Hg3Zn3Te5Se (P31m)

Hg3Zn3Te5Se was modelled from HgZnS2 (P3m1; itself made from HgS by substitution) by replacing S by Se, then replacing 83.3% of the Se by Te in an ordered pattern.

Method
VASP relaxed the cell in PBEsol, with PBE PAW potentials (Zn, Se, Te, Hg), a 450 eV cutoff, Gaussian smearing of 0.02 eV. That geometry also served for the hybrid PBE0 (VASP) and mBJ (VASP). A copy was also relaxed with the machine-learned potential PET-MAD-S 1.6.

Computing times, on virtual CPUs of a shared server
Method | k-points | One run
PBEsol (VASP) | 4×4×4 | 3.6 min on 2 CPUs
mBJ (VASP) | 4×4×4 | 3 min on 6 CPUs
PBE0 (VASP) | 2×3×3 | 15 min on 8 CPUs
PET-MAD-S 1.6 | n/a | under 1 s on 1 CPU
One run is the wall time to compute the 12-atom cell from scratch, at fixed geometry with those k-points, plus any analysis of its bands, orbitals and charges, which differs between methods.

Spin-orbit coupling is left out of the properties listed below, though the crystal holds Hg and Te.

Structure
{"space_group": "P31m (No. 157)", "abc_angstrom": [7.589, 7.589, 7.264], "angles": [90, 90, 120], "sites": [["Te", "2b", 0.3333, 0.6667, 0.1116], ["Se", "1a", 0, 0, 0.1074], ["Te", "3c", 0, 0.3271, 0.6447], ["Zn", "3c", 0, 0.3173, 0.0077], ["Hg", "2b", 0.3333, 0.6667, 0.4953], ["Hg", "1a", 0, 0, 0.4716]]}

Zn has 1 Se at 2.51 and 3 Te at 2.64 to 2.70 Å.

Properties
Property | Method and value
Band gap (eV) | PBEsol gives 0.00, PBE0 gives 1.30, mBJ gives 0.87
Formation energy (eV/atom) | PBEsol gives −0.260, PET-MAD-S 1.6 gives −0.393
Volume per atom (Å³) | PBEsol gives 30.19, PET-MAD-S 1.6 gives 30.86
Bulk modulus (GPa) | PET-MAD-S 1.6 gives 43

It has no band gap in PBEsol.

Stability
At 0 K, PET-MAD-S 1.6 finds no imaginary vibration at the zone centre. Its PBEsol energy of mixing from HgZnSe2 and HgZnTe2 in the P3m1 structure is +10 meV/atom.